Relaxed structures: Ni3Cu3Sb2

The amount of Si in Ni3Cu3Sb2 was varied, by putting it in place of one Sb atom (next to 4 Cu and 8 Ni) in cells of 32 and 16 atoms. In each cell the atoms and the lattice relaxed.

Si substituting for Sb (next to 4 Cu and 8 Ni) in Ni3Cu3Sb2 (P-4m2), 12.5% Si, relaxed in PBEsol:
{"group": "I-4m2", "cell": {"a": 7.422, "c": 15.009}, "sites": [["Cu", "8h", 0.2499, 0.2501, 0.75], ["Cu", "8i", 0, 0.2409, 0.1194], ["Cu", "8i", 0, 0.2513, 0.6232], ["Ni", "8g", 0.2396, 0.2396, 0], ["Ni", "8i", 0, 0.2424, 0.8778], ["Ni", "8i", 0, 0.251, 0.3744], ["Sb", "2b", 0, 0, 0.5], ["Sb", "2c", 0, 0.5, 0.25], ["Sb", "2d", 0, 0.5, 0.75], ["Sb", "4e", 0, 0, 0.2499], ["Sb", "4f", 0, 0.5, 0.0006], ["Si", "2a", 0, 0, 0]]}

Si substituting for Sb (next to 4 Cu and 8 Ni) in Ni3Cu3Sb2 (P-4m2), 25% Si, relaxed in PBEsol:
{"group": "I-42m", "cell": {"a": 5.234, "c": 14.768}, "sites": [["Cu", "4d", 0, 0.5, 0.25], ["Cu", "8i", 0.2396, 0.2396, 0.1184], ["Ni", "4c", 0, 0.5, 0], ["Ni", "8i", 0.2407, 0.2407, 0.8791], ["Sb", "2b", 0, 0, 0.5], ["Sb", "4e", 0, 0, 0.2544], ["Si", "2a", 0, 0, 0]]}
